Relaxed structures: LaScBi2O6

In LaScBi2O6, every Bi atom was replaced by Y or Sb. Each began in the structure of LaScBi2O6, and the atoms and the lattice relaxed within its symmetry.

LaScBi2O6 (R3), relaxed in LDA (CP2K):
{"group": "R3", "cell": {"a": 5.958, "c": 14.622}, "sites": [["Bi", "3a", 0, 0, 0.008], ["Bi", "3a", 0, 0, 0.5048], ["La", "3a", 0, 0, 0.2336], ["O", "9b", 0.0706, 0.3477, 0.7794], ["O", "9b", 0.0773, 0.6776, 0.284], ["Sc", "3a", 0, 0, 0.7202]]}

LaScY2O6 (R3), relaxed in PBE (VASP):
{"group": "R3", "cell": {"a": 5.798, "c": 15.158}, "sites": [["La", "3a", 0, 0, 0.2353], ["O", "9b", 0.0237, 0.7339, 0.6173], ["O", "9b", 0.0301, 0.3482, 0.7781], ["Sc", "3a", 0, 0, 0.7178], ["Y", "3a", 0, 0, 0.0128], ["Y", "3a", 0, 0, 0.5048]]}

LaScY2O6 (R3), relaxed in LDA (CP2K):
{"group": "R3", "cell": {"a": 5.707, "c": 14.699}, "sites": [["La", "3a", 0, 0, 0.7624], ["O", "9b", 0.0158, 0.3171, 0.8886], ["O", "9b", 0.0736, 0.695, 0.0496], ["Sc", "3a", 0, 0, 0.2817], ["Y", "3a", 0, 0, 0.4964], ["Y", "3a", 0, 0, 0.988]]}

LaScSb2O6 (R3m), relaxed in LDA (CP2K):
{"group": "R3m", "cell": {"a": 6.123, "c": 15.836}, "sites": [["La", "3a", 0, 0, 0.776], ["O", "9b", 0.0256, 0.5128, 0.5655], ["O", "9b", 0.0519, 0.526, 0.0493], ["Sb", "3a", 0, 0, 0.4667], ["Sb", "3a", 0, 0, 0.9748], ["Sc", "3a", 0, 0, 0.2813]]}

LaScY2O6 (R3), held on the lattice of LaScBi2O6, relaxed in PBE (VASP):
{"group": "R3", "cell": {"a": 6.039, "c": 15.158}, "sites": [["La", "3a", 0, 0, 0.765], ["O", "9b", 0.0109, 0.3134, 0.8889], ["O", "9b", 0.0656, 0.6849, 0.0486], ["Sc", "3a", 0, 0, 0.2834], ["Y", "3a", 0, 0, 0.4944], ["Y", "3a", 0, 0, 0.9879]]}

LaScY2O6 (R3), held on the lattice of LaScBi2O6, relaxed in LDA (CP2K):
{"group": "R3", "cell": {"a": 5.958, "c": 14.62}, "sites": [["La", "3a", 0, 0, 0.2373], ["O", "9b", 0.0218, 0.7376, 0.618], ["O", "9b", 0.032, 0.3547, 0.7776], ["Sc", "3a", 0, 0, 0.7176], ["Y", "3a", 0, 0, 0.0106], ["Y", "3a", 0, 0, 0.5047]]}
